Relaxed structures: BaAu

In BaAu, every Au atom was replaced by Cu, Zn or Pd. Each began in the structure of BaAu, and the atoms and the lattice relaxed within its symmetry.

BaAu (Pnma), relaxed in PBEsol (GPAW):
{"group": "Pnma", "cell": {"a": 8.288, "b": 4.898, "c": 6.348}, "sites": [["Au", "4c", 0.0374, 0.25, 0.6307], ["Ba", "4c", 0.1826, 0.25, 0.1353]]}

BaCu (Pnma), relaxed in PBEsol (GPAW):
{"group": "Pnma", "cell": {"a": 8.467, "b": 4.478, "c": 6.434}, "sites": [["Ba", "4c", 0.1796, 0.25, 0.1274], ["Cu", "4c", 0.0258, 0.25, 0.5841]]}

BaZn (Pnma), relaxed in PBEsol (GPAW) (doubtful):
{"group": "Pnma", "cell": {"a": 9.376, "b": 4.598, "c": 6.142}, "sites": [["Ba", "4c", 0.1745, 0.25, 0.0762], ["Zn", "4c", 0.0208, 0.25, 0.5741]]}

BaPd (Pnma), relaxed in PBEsol (GPAW) (doubtful):
{"group": "Pnma", "cell": {"a": 8.307, "b": 4.592, "c": 6.17}, "sites": [["Ba", "4c", 0.1819, 0.25, 0.1244], ["Pd", "4c", 0.0346, 0.25, 0.6189]]}

BaPd (Pnma), held on the lattice of BaAu, relaxed in PBEsol (GPAW):
{"group": "Pnma", "cell": {"a": 8.289, "b": 4.899, "c": 6.347}, "sites": [["Ba", "4c", 0.1847, 0.25, 0.1273], ["Pd", "4c", 0.0317, 0.25, 0.6059]]}
